Monoclinic Ta2WMo3C3N3 from first principles

This crystal was derived from WMoCN (Pm; itself made from WN by substitution) by replacing 66.7% of the W by Ta in an ordered pattern.

The geometry is from PBEsol (VASP, 520 eV cutoff) under symmetry constraints. Values from the machine-learned potential MACE-MPA-0 follow a separate relaxation.

Computing times, on virtual CPUs of a shared server
Method | k-points | One run
PBEsol (VASP) | 5×10×4 | 3.7 min on 2 CPUs
r2SCAN (VASP) | 5×10×4 | 3.7 min on 4 CPUs
MACE-MPA-0 | n/a | under 1 s on 1 CPU
One run is the wall time to compute the 12-atom cell from scratch, at fixed geometry with those k-points, plus any analysis of its bands, orbitals and charges, which differs between methods.

The density of states is a broadened average over interpolated bands, and can be 20% or more from the value at the Fermi level itself. The formation energy's elemental references include diamond-cubic C.

The crystal is monoclinic (Pm). Its primitive cell in extended XYZ format, in Å:
12
Lattice="0 -1.2277 5.639 2.9062 0 0 0 7.5854 -0.0294" pbc="T T T"
C 1.453 3.673 4.346
C 0 3.254 0.641
C 0 -0.132 4.353
N 1.453 7.046 0.613
N 0 5.365 2.488
N 1.453 1.542 2.492
Mo 1.453 4.831 0.939
Mo 0 3.184 2.797
Mo 0 1.054 0.954
Ta 0 5.297 4.67
Ta 1.453 1.517 4.681
W 1.453 -0.604 2.814

Property | PBEsol | MACE-MPA-0
Formation energy (eV/atom) | −0.620 | −0.342
Volume per atom (Å³) | 10.35 | 10.58
Bulk modulus (GPa) | n/a | 343
Density of states within 0.4 eV of E_F (states/eV per atom) | 0.16 | n/a

It has no band gap in PBEsol, and the states at the Fermi level are mainly Mo d.

At 0 K, MACE-MPA-0 finds no imaginary vibration in a supercell of 24 atoms. Its PBEsol energy of mixing from WMoCN and TaMoCN in the Pm structure is −11 meV/atom.